Trigonal WTeReO9 from first principles

WTeReO9 was built from W2MoO9 (P-3m1; itself made from WO3 by substitution) by replacing Mo by Re, then replacing 50% of the W by Te in an ordered pattern.

PBEsol: plane-wave DFT (VASP), gave the structure
PET-OMAD-S: machine-learned potential, relaxed for itself

Computing times, on virtual CPUs of a shared server
Method | k-points | One run
PBEsol (VASP) | 7×7×5 | not given
SCAN (GPAW) | 7×7×5 | 13 min on 8 CPUs
PET-OMAD-S | n/a | under 1 s on 1 CPU
One run is the wall time to compute the 12-atom cell from scratch, at fixed geometry with those k-points, plus any analysis of its bands, orbitals and charges, which differs between methods.

A machine-learned potential finds that this structure, once disturbed, distorts and gains at least 49 meV per atom. The density of states is a broadened average over interpolated bands, and can be 20% or more from the value at the Fermi level itself. The orbitals' densities at the program's own Fermi level add up to more than the PBEsol density of states. Two such values in three are over 10% too low, and some by half.

The crystal is trigonal (P3m1). Its primitive cell in POSCAR format:
WTeReO9
1.0
-2.6784 4.6391 0
-2.6784 -4.6391 0
0 0 6.5599
O Re Te W
9 1 1 1
Direct
0.9978 0.4989 0.0009
0.8337 0.6673 0.6659
0.8337 0.1663 0.6659
0.3327 0.1663 0.6659
0.1659 0.3319 0.3352
0.1659 0.8341 0.3352
0.6681 0.8341 0.3352
0.5011 0.0022 0.0009
0.5011 0.4989 0.0009
0 0 0.4964
0.6667 0.3333 0.8322
0.3333 0.6667 0.1656

At 0 K, PET-OMAD-S finds it unstable, with imaginary vibration at the zone centre (down to 135i cm⁻¹).

Formation energy (eV/atom): PBEsol gives −1.501
Volume per atom (Å³): PBEsol gives 13.58, PET-OMAD-S gives 14.48
Density of states within 0.4 eV of E_F (states/eV per atom): PBEsol gives 0.25

It has no band gap in PBEsol, and the states at the Fermi level are mainly Re d, O p and W d.